Relaxed structures: Mo4S3Se4Te

In Mo4S3Se4Te, every Mo atom was replaced by Re or Pt. Each began in the structure of Mo4S3Se4Te, and the atoms and the lattice relaxed within its symmetry.

Mo4S3Se4Te (Pm), relaxed in rev-vdW-DF2 (VASP):
{"group": "Pm", "cell": {"a": 5.669, "b": 3.28, "c": 12.912, "beta": 90.67}, "sites": [["Mo", "1a", 0.3366, 0, 0.7481], ["Mo", "1a", 0.6638, 0, 0.2621], ["Mo", "1b", 0.1576, 0.5, 0.263], ["Mo", "1b", 0.8426, 0.5, 0.7477], ["S", "1a", 0.3315, 0, 0.3783], ["S", "1b", 0.1754, 0.5, 0.8652], ["S", "1b", 0.8291, 0.5, 0.3807], ["Se", "1a", 0.6688, 0, 0.6179], ["Se", "1a", 0.6774, 0, 0.8786], ["Se", "1b", 0.1702, 0.5, 0.6154], ["Se", "1b", 0.8244, 0.5, 0.1305], ["Te", "1a", 0.3226, 0, 0.1124]]}
